Relaxed structures: WSe2

The amount of Nb in a sheet of WSe2 was varied, by putting it in place of one W atom in cells of 36, 21 and 12 atoms. In each cell the atoms and the in-plane lattice relaxed.

Nb substituting for W in a sheet of WSe2, 8.33% Nb, relaxed in r2SCAN:
36
Lattice="-9.9708 -5.7566 0 9.9708 -5.7566 0 0 0 16.3933" pbc="T T F"
Se -3.318 -7.679 6.541
Se 3.318 -7.679 6.541
Se 0 -7.636 6.518
Se -8.275 -4.817 6.518
Se -4.976 -4.802 6.535
Se -1.662 -4.787 6.535
Se 1.662 -4.787 6.535
Se 4.976 -4.802 6.535
Se 8.275 -4.817 6.518
Se -3.333 -1.925 6.535
Se 0 -1.912 6.541
Se 3.333 -1.925 6.535
Nb 0 -9.594 8.197
W -4.98 -6.719 8.197
W -1.662 -6.698 8.197
W 1.662 -6.698 8.197
W 4.98 -6.719 8.197
W -6.631 -3.846 8.197
W -3.324 -3.838 8.197
W 0 -3.831 8.197
W 3.324 -3.838 8.197
W 6.631 -3.846 8.197
W -1.677 -0.969 8.197
W 1.677 -0.969 8.197
Se -3.318 -7.679 9.852
Se 3.318 -7.679 9.852
Se 0 -7.636 9.876
Se -8.275 -4.817 9.876
Se -4.976 -4.802 9.859
Se -1.662 -4.787 9.859
Se 1.662 -4.787 9.859
Se 4.976 -4.802 9.859
Se 8.275 -4.817 9.876
Se -3.333 -1.925 9.859
Se 0 -1.912 9.852
Se 3.333 -1.925 9.859

Nb substituting for W in a sheet of WSe2, 14.3% Nb, spin-polarized, relaxed in r2SCAN:
21
Lattice="8.3498 -2.8925 0 -1.67 8.6774 0 0 0 16.3933" pbc="T T F"
Se 6.64 -1.95 6.533
Se 1.709 0.94 6.533
Se 5.033 0.961 6.544
Se 3.326 3.838 6.544
Se 0.001 3.902 6.533
Se 6.671 3.878 6.544
Se 1.67 6.749 6.535
W 4.989 -0.967 8.197
Nb 0 1.928 8.197
W 3.372 1.909 8.197
W 6.68 1.966 8.197
W 1.678 4.84 8.197
W 4.977 4.802 8.197
W 0.013 7.696 8.197
Se 5.033 0.961 9.85
Se 3.326 3.838 9.85
Se 6.671 3.878 9.85
Se 6.64 -1.95 9.861
Se 1.709 0.94 9.861
Se 0.001 3.902 9.861
Se 1.67 6.749 9.859

Nb substituting for W in a sheet of WSe2, 25% Nb, spin-polarized, relaxed in r2SCAN:
12
Lattice="6.7254 0 0 -3.3627 5.8244 0 0 0 16.3933" pbc="T T F"
Se 1.705 0.957 6.534
Se 5.02 0.957 6.534
Se 0 3.911 6.534
Se 3.363 3.883 6.566
Nb 0 1.941 8.197
W 3.363 1.927 8.197
W -1.668 4.861 8.197
W 1.668 4.861 8.197
Se 3.363 3.883 9.827
Se 1.705 0.957 9.859
Se 5.02 0.957 9.859
Se 0 3.911 9.859
